Relaxed structures from a DFT study of interstitial Mn in Si3N4 (P63/m)

They can include metastable forms and reference structures, such as a clean host or a free molecule. Learned potentials proposed many of the starting structures, and made any amorphous part.

A periodic cell (MnN48Si36, charge -3, net moment 4 μB), relaxed in HSE06:
85
Lattice="3.8028 -6.5866 5.8122 -7.6055 0 5.8122 -3.8028 -6.5866 -5.8122" pbc="T T T"
N -2.821 -8.742 -2.159
Si -5.992 -7.946 -2.186
N -7.17 -6.617 -2.207
N -2.48 -4.613 -2.17
Mn -4.146 -6.423 -1.673
Si -6.205 -5.483 -1.016
N -1.011 -10.945 -0.729
Si -3.622 -9.279 -0.685
N -5.203 -8.63 -0.654
N -1.461 -6.757 -0.725
Si -1.606 -5.01 -0.71
N -4.784 -4.304 -0.654
N -1.374 -1.957 -0.717
N -9.185 -6.783 -0.649
Si -0.194 -10.42 0.708
N -2.787 -8.727 0.736
N 0.025 -8.704 0.676
Si -6.039 -8.072 0.741
Si -9.03 -7.726 0.745
Si -1.385 -7.719 0.734
N -6.237 -6.365 0.695
N -7.639 -8.761 0.76
N -2.43 -4.608 0.753
Si -4.007 -3.849 0.776
N -3.812 -2.132 0.765
Si -2.208 -1.479 0.762
N -1.037 -10.79 2.108
Si -6.242 -5.429 2.127
N -1.444 -2.125 2.144
Si -5.376 -11.648 2.186
N -3.811 -10.959 2.168
Si -3.597 -9.277 2.191
N -5.18 -8.52 2.203
N -9.056 -6.767 2.203
N -1.411 -6.777 2.18
Si 1.398 -5.418 2.225
Si -9.209 -5.028 2.18
Si -1.589 -5.049 2.202
N -7.617 -4.366 2.211
N -4.816 -4.441 2.197
N 0.012 -4.405 2.219
Si 0.161 -2.685 2.186
Si -7.352 -2.64 2.229
Si -2.347 -12.014 2.505
N -6.226 -11.169 3.643
Si -7.802 -10.481 3.637
Si -0.305 -10.432 3.628
N -7.616 -8.754 3.639
N -2.787 -8.744 3.644
N 0.007 -8.717 3.635
Si -6.013 -8.076 3.644
Si -9.004 -7.727 3.637
Si -1.391 -7.717 3.643
N -6.229 -6.354 3.639
Si -4.902 -1.007 3.639
Si 1.601 -8.073 3.656
N 1.447 -6.349 3.686
N -2.433 -4.683 3.654
Si -4.014 -3.954 3.655
N -3.755 -2.312 3.67
N -6.519 -2.15 3.65
Si -5.382 -11.651 5.099
N -3.814 -10.977 5.103
Si -3.589 -9.296 5.096
N -5.162 -8.515 5.095
N -1.424 -6.781 5.094
Si -6.243 -5.412 5.098
Si -1.587 -5.056 5.111
N -7.617 -4.362 5.101
N -4.822 -4.448 5.115
N 0.017 -4.406 5.11
Si -7.363 -2.625 5.067
Si 1.42 -5.426 5.19
N -6.226 -11.142 6.546
N -2.792 -8.783 6.541
Si -5.985 -8.069 6.55
N -2.434 -4.584 6.544
Si -4.014 -3.89 6.543
Si -1.424 -7.724 6.55
N -6.198 -6.35 6.568
N 1.496 -6.345 6.639
N -6.597 -2.202 6.573
N -1.603 -6.779 7.939
N -5.163 -8.524 8.01
N -4.815 -4.392 8.004

A periodic cell (MnN48Si36, charge -4, net moment 1 μB), relaxed in HSE06:
85
Lattice="3.8028 -6.5866 5.8122 -7.6055 0 5.8122 -3.8028 -6.5866 -5.8122" pbc="T T T"
N -2.826 -8.771 -2.179
N -6.199 -6.39 -2.167
N -2.606 -4.608 -2.19
Si -1.678 -5.04 -0.776
N -4.899 -4.297 -0.753
N -1.058 -11.051 -0.709
Si -3.627 -9.256 -0.731
N -5.22 -8.604 -0.729
N -9.026 -6.82 -0.729
N -1.548 -6.796 -0.707
Si -6.204 -5.424 -0.692
N -1.407 -1.896 -0.732
Si -0.259 -10.488 0.719
N -2.847 -8.762 0.75
N -0.059 -8.764 0.733
Si -6.007 -8.085 0.747
Si -9.041 -7.74 0.735
Si -1.447 -7.729 0.731
N -5.918 -6.383 0.68
N -2.505 -4.596 0.722
Si -4.057 -3.828 0.698
N -3.833 -2.121 0.662
Si -2.237 -1.493 0.717
N -7.615 -8.707 0.786
N 0.003 -4.399 2.137
N -4.909 -4.18 2.082
Si -2.467 -12.016 2.203
Si -5.431 -11.68 2.194
N -3.851 -10.989 2.21
N -1.108 -10.947 2.159
Si -3.677 -9.258 2.206
N -5.26 -8.613 2.208
N -9.143 -6.799 2.177
N -1.464 -6.762 2.172
Si -9.272 -5.05 2.225
Si -1.611 -5.021 2.151
N -7.742 -4.402 2.18
Si -7.447 -2.764 2.196
Si 0.185 -2.674 2.17
N -1.405 -1.96 2.167
Si -5.705 -5.722 2.362
Si -0.313 -10.422 3.61
N -2.827 -8.783 3.64
N -0.073 -8.714 3.611
Si 1.549 -8.086 3.622
Si -6.24 -7.975 3.637
Si -8.95 -7.768 3.641
Si -1.475 -7.696 3.631
N 1.369 -6.356 3.618
Mn -7.401 -5.971 3.623
N -4.448 -6.029 3.618
N -2.311 -4.456 3.62
Si -4.057 -4.177 3.629
N -3.837 -2.256 3.628
N -6.65 -2.163 3.628
Si -2.281 -1.571 3.638
Si -5.198 -1.229 3.633
N -6.268 -11.295 3.652
Si -7.844 -10.599 3.654
N -7.695 -8.938 3.669
Si -5.7 -5.737 4.888
N -7.765 -4.375 5.045
Si -5.419 -11.683 5.115
N -3.829 -11.008 5.094
Si -3.676 -9.269 5.088
N -5.276 -8.636 5.07
N -1.476 -6.756 5.088
Si 1.337 -5.442 5.089
Si -1.618 -5.022 5.081
N -0.014 -4.39 5.12
Si -7.448 -2.747 5.062
N -4.869 -4.214 5.201
N -6.318 -11.239 6.53
N -2.874 -8.729 6.533
Si -6.035 -8.122 6.535
Si -1.456 -7.736 6.531
N -6.643 -2.165 6.525
N -5.993 -6.413 6.56
N 1.369 -6.362 6.558
N -2.447 -4.601 6.558
Si -4.021 -3.832 6.579
Si -6.209 -5.435 7.931
N -5.238 -8.58 8.009
N -1.44 -6.814 7.995
N -4.823 -4.42 8.005

A periodic cell (MnN48Si36, charge +3, net moment 4 μB), relaxed in HSE06:
85
Lattice="3.8028 -6.5866 5.8122 -7.6055 0 5.8122 -3.8028 -6.5866 -5.8122" pbc="T T T"
N -2.754 -8.794 -2.183
N -6.237 -6.396 -2.182
N -2.419 -4.579 -2.183
N -1.007 -10.989 -0.707
Si -3.581 -9.268 -0.73
N -5.174 -8.577 -0.727
N -9.005 -6.81 -0.703
N -1.396 -6.78 -0.727
Si -6.234 -5.442 -0.729
Si -1.594 -5.055 -0.73
N -4.839 -4.409 -0.726
N -1.395 -1.971 -0.704
N -7.612 -8.813 0.749
N -2.767 -8.768 0.719
N 0.024 -8.777 0.744
Si -6.012 -8.122 0.723
Si -1.371 -7.736 0.721
N -6.209 -6.397 0.72
N -2.432 -4.601 0.72
Si -4.024 -3.909 0.722
N -3.825 -2.18 0.746
Si -0.202 -10.488 0.752
Si -8.979 -7.76 0.752
Si -2.23 -1.521 0.753
Si -5.369 -11.604 2.14
Si 1.323 -5.443 2.141
Si -7.37 -2.729 2.136
Si -2.402 -12.022 2.192
N -3.796 -10.986 2.184
N -1.013 -11.001 2.188
Si -3.581 -9.259 2.162
N -5.186 -8.599 2.175
N -9.018 -6.799 2.188
N -1.369 -6.781 2.174
Si -6.224 -5.446 2.163
Si -9.21 -5.086 2.191
Si -1.6 -5.061 2.162
N -7.615 -4.399 2.183
N -4.851 -4.384 2.175
N 0.005 -4.384 2.181
Si 0.201 -2.659 2.19
N -1.378 -1.968 2.188
N -6.347 -11.401 3.62
Si -0.222 -10.505 3.643
N -7.596 -8.779 3.621
N -2.789 -8.763 3.617
N -0.007 -8.777 3.62
Si -6.001 -8.092 3.613
Si -8.987 -7.731 3.643
Si -1.401 -7.741 3.613
N -6.193 -6.379 3.617
N 1.634 -6.389 3.619
N -2.425 -4.623 3.617
Si -4.004 -3.932 3.614
N -3.808 -2.206 3.623
N -6.708 -1.956 3.611
Si -2.203 -1.53 3.643
Si -7.841 -10.449 3.669
Si 1.566 -8.159 3.664
Si -5.125 -1.148 3.664
Si -5.391 -11.683 5.12
N -3.827 -10.987 5.061
Si -3.601 -9.276 5.052
N -5.184 -8.57 5.069
N -1.396 -6.794 5.068
Si -6.232 -5.417 5.052
Si 1.404 -5.42 5.12
Si -1.573 -5.07 5.052
N -7.599 -4.364 5.055
N -4.826 -4.402 5.07
N 0.022 -4.411 5.059
Si -7.425 -2.66 5.118
N -6.224 -11.194 6.548
N -2.796 -8.775 6.512
Si -6.017 -8.081 6.497
Si -1.404 -7.757 6.497
N -6.206 -6.368 6.507
N 1.396 -6.383 6.549
N -2.408 -4.62 6.508
Si -3.984 -3.931 6.499
N -6.582 -2.189 6.547
N -5.061 -8.363 7.997
N -1.635 -6.787 7.998
N -4.7 -4.635 8.006
Mn -3.803 -6.589 8.716

A periodic cell (MnN48Si36, charge -5, net moment 2 μB), relaxed in HSE06:
85
Lattice="3.8028 -6.5866 5.8122 -7.6055 0 5.8122 -3.8028 -6.5866 -5.8122" pbc="T T T"
N -2.815 -8.767 -2.181
N -2.646 -4.587 -2.193
N -6.19 -6.381 -2.148
Si -1.674 -5.166 -0.858
N -9.073 -6.83 -0.777
N -1.058 -11.028 -0.706
Si -3.603 -9.248 -0.741
N -5.211 -8.596 -0.716
Si -6.204 -5.412 -0.664
N -4.91 -4.279 -0.738
N -1.405 -1.922 -0.744
N -1.815 -6.87 -0.564
Si -0.251 -10.483 0.731
Si -6.007 -8.072 0.748
Si -9.119 -7.782 0.667
N -5.887 -6.368 0.717
N -2.463 -4.576 0.694
Si -3.999 -3.82 0.678
N -3.827 -2.103 0.655
Si -2.22 -1.495 0.71
N -2.87 -8.857 0.801
N -7.624 -8.673 0.769
N -0.079 -8.75 0.756
Si -1.523 -7.77 0.794
N -9.423 -6.868 2.015
Si -1.595 -5.02 2.125
N 0.023 -4.416 2.131
N -4.825 -4.166 2.08
Si -2.469 -12.018 2.21
Si -5.455 -11.687 2.215
N -3.873 -11.019 2.247
N -1.127 -10.936 2.163
Si -3.71 -9.29 2.234
N -5.283 -8.601 2.225
N -1.486 -6.764 2.207
N -7.762 -4.441 2.16
Si -7.463 -2.805 2.184
Si 0.213 -2.678 2.18
N -1.387 -1.948 2.16
Si -9.275 -5.165 2.293
Si -5.536 -5.718 2.394
Si -0.335 -10.406 3.614
N -0.095 -8.695 3.623
Si 1.542 -8.098 3.62
Si -6.283 -7.958 3.639
Si -8.921 -7.509 3.632
N 1.395 -6.359 3.607
N -4.275 -6.041 3.613
Mn -7.322 -5.822 3.616
N -2.251 -4.41 3.613
Si -3.979 -4.124 3.62
N -6.649 -2.223 3.613
N -3.818 -2.229 3.618
Si -2.252 -1.559 3.638
Si -5.218 -1.248 3.614
N -6.294 -11.258 3.66
Si -7.869 -10.523 3.66
N -7.744 -8.858 3.668
N -2.846 -8.801 3.659
Si -1.506 -7.688 3.652
Si -5.532 -5.741 4.852
N -7.771 -4.445 5.041
Si -7.464 -2.821 5.044
Si -5.455 -11.687 5.13
N -3.85 -11.021 5.109
Si -3.699 -9.282 5.098
N -5.294 -8.62 5.064
N -1.495 -6.747 5.104
Si 1.353 -5.436 5.081
Si -1.6 -5.008 5.084
N 0 -4.394 5.124
N -4.775 -4.209 5.187
N -6.316 -11.216 6.543
N -2.882 -8.743 6.533
Si -6.05 -8.122 6.538
Si -1.465 -7.742 6.53
N -5.941 -6.408 6.527
N -6.647 -2.284 6.476
N 1.382 -6.359 6.555
N -2.427 -4.581 6.569
Si -3.991 -3.799 6.589
Si -6.185 -5.432 7.911
N -5.245 -8.593 8.005
N -1.476 -6.823 7.991
N -4.809 -4.399 7.998

A periodic cell (MnN48Si36, charge +3, net moment 4 μB), relaxed in HSE06:
85
Lattice="3.8028 -6.5866 5.8122 -7.6055 0 5.8122 -3.8028 -6.5866 -5.8122" pbc="T T T"
N -2.766 -8.782 -2.183
N -6.223 -6.391 -2.184
N -2.42 -4.59 -2.183
N -1.015 -10.986 -0.722
Si -3.584 -9.25 -0.73
N -5.175 -8.571 -0.73
N -9.012 -6.803 -0.725
N -1.406 -6.785 -0.727
Si -6.226 -5.444 -0.729
Si -1.597 -5.063 -0.73
N -4.833 -4.412 -0.728
N -1.383 -1.975 -0.723
Si -0.202 -10.5 0.735
N -7.609 -8.789 0.73
N -2.773 -8.765 0.721
N 0.009 -8.781 0.743
Si -6.009 -8.114 0.722
Si -8.991 -7.747 0.737
Si -1.379 -7.733 0.721
N -6.199 -6.393 0.72
N -2.43 -4.606 0.722
Si -4.022 -3.927 0.723
N -3.809 -2.192 0.73
Si -2.207 -1.515 0.735
Si -2.397 -12.028 2.183
Si -5.362 -11.607 2.155
N -3.78 -10.971 2.172
N -1.013 -11.005 2.178
Si -3.583 -9.239 2.17
N -5.186 -8.587 2.175
N -9.028 -6.796 2.179
N -1.383 -6.787 2.177
Si -6.215 -5.454 2.17
Si 1.327 -5.422 2.153
Si -9.213 -5.083 2.18
Si -1.612 -5.068 2.172
N -7.609 -4.42 2.177
N -4.84 -4.395 2.176
N -0.017 -4.379 2.193
Si -7.371 -2.739 2.156
Si 0.209 -2.655 2.182
N -1.372 -1.966 2.177
N -6.294 -11.291 3.618
Si -0.22 -10.525 3.635
Si -7.84 -10.438 3.648
N -7.602 -8.757 3.628
N -2.79 -8.759 3.627
N -0.022 -8.793 3.632
Si 1.56 -8.157 3.649
Si -5.998 -8.094 3.624
Si -8.996 -7.723 3.634
Si -1.405 -7.736 3.622
N -6.183 -6.381 3.626
N 1.522 -6.391 3.621
N -2.43 -4.625 3.628
Si -4.011 -3.936 3.623
N -3.785 -2.212 3.612
N -6.629 -2.091 3.621
Si -2.191 -1.523 3.633
Si -5.13 -1.169 3.652
Si -5.394 -11.667 5.098
N -3.812 -10.982 5.062
Si -3.601 -9.264 5.069
N -5.185 -8.569 5.08
N -1.396 -6.796 5.078
Si -6.22 -5.43 5.068
Si 1.398 -5.426 5.101
Si -1.596 -5.076 5.07
N -7.602 -4.389 5.075
N -4.827 -4.399 5.078
N 0.006 -4.399 5.074
Si -7.402 -2.679 5.1
N -6.223 -11.195 6.537
N -2.788 -8.777 6.527
Si -6.014 -8.097 6.519
Si -1.398 -7.751 6.517
N -6.199 -6.374 6.529
N 1.396 -6.381 6.539
N -2.42 -4.615 6.528
Si -4.006 -3.911 6.517
N -6.582 -2.191 6.539
N -5.115 -8.473 7.999
N -1.523 -6.786 7.996
N -4.779 -4.5 7.996
Mn -3.803 -6.589 8.715

A periodic cell (MnN48Si36, charge -1, net moment 4 μB), relaxed in HSE06:
85
Lattice="3.8028 -6.5866 5.8122 -7.6055 0 5.8122 -3.8028 -6.5866 -5.8122" pbc="T T T"
N -2.792 -8.748 -2.196
N -6.239 -6.368 -2.178
N -2.431 -4.637 -2.163
N -0.947 -11.032 -0.729
Si -3.586 -9.26 -0.745
N -5.156 -8.517 -0.743
N -8.994 -6.826 -0.681
N -1.405 -6.814 -0.725
Si -6.22 -5.45 -0.705
Si -1.589 -5.09 -0.725
N -4.832 -4.412 -0.721
N -1.377 -1.982 -0.711
Si -0.196 -10.54 0.73
N -2.782 -8.78 0.72
N 0.007 -8.813 0.742
Si -6.025 -8.154 0.731
Si -8.952 -7.815 0.749
Si -1.376 -7.775 0.715
N -6.186 -6.406 0.742
N -2.478 -4.634 0.685
Si -4.043 -3.892 0.736
N -3.822 -2.169 0.734
Si -2.223 -1.5 0.735
N -7.594 -8.848 0.769
Si -5.613 -11.422 2.136
Si -1.67 -5.09 2.125
N -0.111 -4.387 2.141
Si -2.495 -11.991 2.184
N -3.863 -10.957 2.195
N -1.043 -11.017 2.181
Si -3.597 -9.271 2.179
N -5.158 -8.529 2.194
N -8.991 -6.822 2.189
N -1.407 -6.814 2.161
Si -6.206 -5.455 2.198
Si 1.219 -5.442 2.221
Si -9.184 -5.109 2.223
N -7.597 -4.419 2.214
N -4.834 -4.391 2.2
Si -7.368 -2.719 2.196
Si 0.186 -2.677 2.182
N -1.389 -1.947 2.181
Si -7.719 -10.524 3.565
Si -0.225 -10.535 3.629
N -2.779 -8.778 3.637
N 0.002 -8.822 3.618
Si -6.009 -8.107 3.642
Si -8.972 -7.77 3.633
Si -1.375 -7.769 3.618
N 1.366 -6.431 3.649
N -2.447 -4.629 3.56
N -3.821 -2.172 3.623
Si -2.224 -1.504 3.637
Si -5.207 -1.12 3.636
N -7.592 -8.788 3.656
Si 1.582 -8.141 3.652
N -6.177 -6.38 3.661
Si -4.022 -3.906 3.69
N -6.581 -2.2 3.653
N -6.155 -11.193 3.823
Si -1.479 -5.062 4.932
N -1.395 -6.799 5.043
N 0.102 -4.389 4.955
Si -3.587 -9.275 5.091
N -5.16 -8.544 5.101
Si -6.175 -5.416 5.117
Si 1.451 -5.426 5.073
N -7.602 -4.412 5.099
Si -7.389 -2.697 5.108
Si -5.349 -11.689 5.196
N -3.773 -10.984 5.163
N -4.774 -4.429 5.154
N -2.172 -4.416 6.266
N -2.788 -8.749 6.547
Si -6.024 -8.127 6.539
Si -1.392 -7.694 6.532
N 1.379 -6.366 6.541
N -6.207 -11.215 6.624
N -6.209 -6.398 6.572
N -6.601 -2.185 6.555
Si -3.82 -4.066 6.722
Mn -3.819 -6.291 7.854
N -5.134 -8.523 8
N -1.6 -6.732 7.98
N -5.003 -4.458 8.096

A periodic cell (MnN48Si36, charge +2, net moment 5 μB), relaxed in DD-RSH-CAM:
85
Lattice="3.8028 -6.5866 5.8122 -7.6055 0 5.8122 -3.8028 -6.5866 -5.8122" pbc="T T T"
N -2.773 -8.783 -2.182
N -6.218 -6.384 -2.184
N -2.416 -4.595 -2.182
N -1.005 -10.996 -0.727
Si -3.592 -9.264 -0.729
N -5.179 -8.566 -0.729
N -9.019 -6.807 -0.725
N -1.407 -6.791 -0.727
Si -6.224 -5.435 -0.731
Si -1.591 -5.068 -0.728
N -4.825 -4.411 -0.729
N -1.385 -1.964 -0.727
Si -0.199 -10.497 0.735
N -7.609 -8.79 0.733
N -2.781 -8.766 0.722
N 0.006 -8.783 0.733
Si -6.014 -8.11 0.721
Si -8.99 -7.755 0.736
Si -1.382 -7.743 0.723
N -6.199 -6.386 0.72
N -2.427 -4.612 0.722
Si -4.013 -3.914 0.722
N -3.807 -2.192 0.732
Si -2.22 -1.514 0.734
Si -2.401 -12.02 2.181
Si -5.346 -11.614 2.155
N -3.779 -10.971 2.181
N -1.005 -11.007 2.177
Si -3.589 -9.249 2.171
N -5.19 -8.582 2.175
N -9.03 -6.802 2.179
N -1.388 -6.793 2.177
Si -6.213 -5.444 2.169
Si 1.322 -5.413 2.153
Si -9.207 -5.087 2.182
Si -1.606 -5.072 2.172
N -7.61 -4.418 2.181
N -4.833 -4.394 2.175
N -0.019 -4.377 2.181
Si -7.382 -2.74 2.155
Si 0.2 -2.66 2.182
N -1.375 -1.958 2.176
N -6.283 -11.294 3.619
Si -0.214 -10.515 3.634
Si -7.829 -10.438 3.65
N -7.601 -8.759 3.624
N -2.798 -8.756 3.628
N -0.024 -8.793 3.623
Si -6.004 -8.09 3.622
Si 1.544 -8.15 3.649
Si -8.998 -7.733 3.635
Si -1.402 -7.744 3.624
N -6.182 -6.375 3.626
N 1.514 -6.384 3.617
N -2.427 -4.633 3.629
Si -4.003 -3.931 3.623
N -3.784 -2.214 3.624
N -6.638 -2.088 3.619
Si -2.197 -1.518 3.633
Si -5.124 -1.178 3.651
Si -5.383 -11.667 5.1
N -3.809 -10.981 5.072
Si -3.604 -9.267 5.07
N -5.189 -8.566 5.079
N -1.401 -6.801 5.081
Si -6.221 -5.422 5.069
Si 1.386 -5.418 5.099
Si -1.583 -5.077 5.07
N -7.602 -4.387 5.072
N -4.82 -4.401 5.079
N 0.005 -4.399 5.072
Si -7.411 -2.681 5.1
N -6.219 -11.198 6.538
N -2.798 -8.768 6.531
Si -6.026 -8.097 6.516
Si -1.386 -7.759 6.518
N -6.192 -6.37 6.53
N 1.4 -6.376 6.536
N -2.418 -4.627 6.531
Si -3.997 -3.91 6.517
N -6.589 -2.189 6.538
N -5.125 -8.47 7.998
N -1.514 -6.793 8
N -4.77 -4.503 7.998
Mn -3.803 -6.589 8.714

A periodic cell (MnN48Si36, charge +1, net moment 4 μB), relaxed in DD-RSH-CAM:
85
Lattice="3.8028 -6.5866 5.8122 -7.6055 0 5.8122 -3.8028 -6.5866 -5.8122" pbc="T T T"
N -2.793 -8.77 -2.182
N -6.223 -6.375 -2.184
N -2.431 -4.606 -2.181
N -1.034 -10.976 -0.715
Si -3.606 -9.257 -0.728
N -5.188 -8.548 -0.73
N -9.024 -6.8 -0.725
N -1.42 -6.793 -0.728
Si -6.234 -5.425 -0.731
Si -1.603 -5.068 -0.728
N -4.832 -4.406 -0.732
N -1.397 -1.974 -0.717
Si -0.215 -10.491 0.735
N -7.618 -8.78 0.724
N -2.798 -8.762 0.725
N -0.007 -8.778 0.728
Si -6.026 -8.1 0.721
Si -9 -7.747 0.733
Si -1.395 -7.743 0.724
N -6.209 -6.375 0.72
N -2.441 -4.62 0.723
Si -4.023 -3.911 0.721
N -3.813 -2.193 0.73
Si -2.23 -1.51 0.732
Si -2.427 -12.009 2.18
Si -5.4 -11.643 2.163
N -3.815 -10.976 2.178
N -1.025 -10.993 2.181
Si -3.609 -9.257 2.172
N -5.198 -8.562 2.173
N -9.03 -6.795 2.18
N -1.406 -6.793 2.176
Si -6.231 -5.43 2.172
Si 1.326 -5.405 2.159
Si -9.209 -5.074 2.184
Si -1.614 -5.072 2.172
N -7.618 -4.395 2.18
N -4.837 -4.398 2.175
N -0.03 -4.373 2.176
Si -7.396 -2.695 2.157
Si 0.188 -2.657 2.182
N -1.389 -1.953 2.179
N -6.273 -11.256 3.633
Si -7.839 -10.473 3.648
Si -0.218 -10.498 3.633
N -7.617 -8.773 3.624
N -2.801 -8.761 3.624
N -0.011 -8.779 3.627
Si -6.025 -8.094 3.621
Si 1.574 -8.111 3.642
Si -9.004 -7.738 3.633
Si -1.399 -7.745 3.625
N -6.205 -6.373 3.625
N 1.455 -6.362 3.622
N -2.438 -4.629 3.626
Si -4.014 -3.924 3.623
N -3.796 -2.208 3.629
N -6.628 -2.124 3.632
Si -2.213 -1.509 3.633
Si -5.152 -1.176 3.646
Si -5.398 -11.66 5.098
N -3.819 -10.976 5.076
Si -3.611 -9.263 5.07
N -5.195 -8.552 5.074
N -1.414 -6.797 5.081
Si -6.235 -5.421 5.072
Si 1.37 -5.411 5.096
Si -1.596 -5.071 5.073
N -7.617 -4.387 5.08
N -4.832 -4.402 5.075
N -0.012 -4.388 5.075
Si -7.419 -2.677 5.099
N -6.236 -11.202 6.543
N -2.792 -8.779 6.519
Si -6.034 -8.094 6.519
Si -1.394 -7.757 6.521
N -6.211 -6.367 6.53
N 1.391 -6.371 6.536
N -2.429 -4.608 6.522
Si -4.013 -3.904 6.518
N -6.6 -2.18 6.542
N -5.159 -8.498 7.983
N -1.479 -6.806 7.995
N -4.804 -4.457 7.985
Mn -3.816 -6.584 8.712

A periodic cell (MnN48Si36, net moment 3 μB), relaxed in DD-RSH-CAM:
85
Lattice="3.8028 -6.5866 5.8122 -7.6055 0 5.8122 -3.8028 -6.5866 -5.8122" pbc="T T T"
N -2.798 -8.769 -2.179
N -6.216 -6.372 -2.179
N -2.431 -4.611 -2.178
N -1.043 -10.977 -0.702
Si -3.611 -9.257 -0.729
N -5.192 -8.544 -0.73
N -9.007 -6.789 -0.701
N -1.427 -6.798 -0.728
Si -6.232 -5.422 -0.73
Si -1.601 -5.072 -0.728
N -4.824 -4.409 -0.73
N -1.395 -1.985 -0.702
Si -0.22 -10.492 0.737
N -7.617 -8.776 0.723
N -2.805 -8.759 0.722
N -0.013 -8.781 0.724
Si -6.028 -8.096 0.721
Si -8.996 -7.743 0.738
Si -1.397 -7.745 0.722
N -6.202 -6.37 0.721
N -2.436 -4.624 0.723
Si -4.017 -3.911 0.721
N -3.811 -2.195 0.723
Si -2.227 -1.517 0.738
Si -2.435 -12.006 2.186
Si -5.424 -11.655 2.159
N -3.825 -10.977 2.176
N -1.029 -10.989 2.188
Si -3.614 -9.261 2.17
N -5.198 -8.557 2.171
N -9.021 -6.794 2.189
N -1.413 -6.796 2.172
Si -6.234 -5.419 2.169
Si 1.382 -5.444 2.159
Si -9.201 -5.069 2.187
Si -1.596 -5.072 2.17
N -7.615 -4.378 2.175
N -4.831 -4.399 2.172
N -0.004 -4.397 2.175
Si -7.401 -2.656 2.158
Si 0.192 -2.678 2.186
N -1.392 -1.968 2.189
N -6.255 -11.25 3.646
Si -7.834 -10.513 3.647
Si -0.212 -10.493 3.635
N -7.62 -8.79 3.63
N -2.798 -8.766 3.616
N 0 -8.777 3.629
Si -6.034 -8.099 3.617
Si 1.599 -8.099 3.646
Si -9.001 -7.749 3.636
Si -1.391 -7.749 3.618
N -6.213 -6.373 3.615
N 1.442 -6.364 3.648
N -2.434 -4.613 3.616
Si -4.018 -3.903 3.619
N -3.822 -2.185 3.63
N -6.634 -2.14 3.645
Si -2.23 -1.509 3.635
Si -5.208 -1.138 3.645
Si -5.395 -11.656 5.106
N -3.813 -10.974 5.081
Si -3.607 -9.262 5.067
N -5.192 -8.552 5.065
N -1.421 -6.793 5.066
Si -6.238 -5.425 5.066
Si 1.366 -5.415 5.105
Si -1.599 -5.065 5.067
N -7.618 -4.392 5.081
N -4.832 -4.405 5.066
N -0.015 -4.386 5.082
Si -7.417 -2.681 5.105
N -2.784 -8.777 6.507
Si -6.037 -8.099 6.511
Si -1.39 -7.752 6.512
N -6.228 -6.379 6.505
N -2.431 -4.596 6.507
Si -4.015 -3.9 6.512
N -6.24 -11.203 6.552
N 1.397 -6.375 6.551
N -6.6 -2.176 6.551
N -5.177 -8.505 7.97
N -1.466 -6.804 7.97
N -4.798 -4.44 7.971
Mn -3.817 -6.584 8.715

A periodic cell (MnN48Si36, charge -1, net moment 2 μB), relaxed in DD-RSH-CAM:
85
Lattice="3.8028 -6.5866 5.8122 -7.6055 0 5.8122 -3.8028 -6.5866 -5.8122" pbc="T T T"
N -2.812 -8.74 -2.189
N -6.206 -6.371 -2.176
N -2.416 -4.643 -2.168
N -0.971 -11.033 -0.682
Si -3.592 -9.251 -0.738
N -5.175 -8.541 -0.746
N -9.003 -6.802 -0.693
N -1.391 -6.831 -0.733
Si -6.188 -5.454 -0.703
Si -1.59 -5.107 -0.722
N -4.802 -4.418 -0.73
N -1.393 -1.97 -0.722
Si -0.174 -10.525 0.736
N -7.62 -8.881 0.731
N -2.784 -8.762 0.723
Si -6.043 -8.187 0.726
Si -8.965 -7.812 0.74
Si -1.37 -7.768 0.722
N -6.185 -6.431 0.731
N -2.467 -4.641 0.702
Si -4.032 -3.9 0.725
N -3.826 -2.173 0.734
Si -2.229 -1.501 0.732
N 0.019 -8.802 0.751
Si -2.423 -12.001 2.184
Si -5.459 -11.501 2.189
N -3.783 -10.967 2.18
N -0.995 -11.017 2.189
Si -3.59 -9.263 2.179
N -5.169 -8.562 2.185
N -8.987 -6.845 2.19
N -1.419 -6.807 2.174
Si -6.213 -5.483 2.187
Si 1.225 -5.393 2.182
Si -9.182 -5.129 2.212
Si -1.667 -5.083 2.16
N -7.598 -4.431 2.212
N -4.834 -4.414 2.172
N -0.119 -4.368 2.163
Si -7.376 -2.732 2.192
Si 0.185 -2.665 2.181
N -1.399 -1.951 2.175
Si -7.73 -10.718 3.598
Si -0.195 -10.519 3.633
N -7.604 -8.887 3.637
N -2.781 -8.769 3.642
N 0.003 -8.797 3.628
Si -6.038 -8.18 3.642
Si 1.577 -8.101 3.645
Si -8.949 -7.822 3.63
Si -1.383 -7.75 3.634
N -6.212 -6.427 3.638
N 1.369 -6.383 3.622
N -2.452 -4.617 3.607
Si -4.035 -3.902 3.638
N -6.596 -2.188 3.645
N -3.824 -2.173 3.611
Si -2.224 -1.508 3.632
Si -5.207 -1.133 3.655
N -5.989 -10.975 3.786
Si -1.525 -5.031 5.025
N 0.066 -4.382 5.011
Si -3.584 -9.267 5.099
N -5.151 -8.527 5.112
N -1.409 -6.779 5.072
Si -6.22 -5.442 5.075
Si 1.427 -5.418 5.083
N -7.617 -4.406 5.093
N -4.843 -4.414 5.054
Si -7.411 -2.689 5.099
Si -5.309 -11.647 5.164
N -3.724 -10.982 5.179
N -2.214 -4.391 6.414
Si -6.017 -8.098 6.535
Si -1.404 -7.705 6.539
N 1.386 -6.371 6.543
N -6.624 -2.166 6.539
N -6.185 -11.212 6.598
N -2.778 -8.768 6.56
N -6.255 -6.379 6.555
Si -3.963 -4.12 6.575
N -5.125 -8.486 8.001
N -1.571 -6.739 8.006
Mn -3.848 -6.285 8
N -5.046 -4.329 7.997
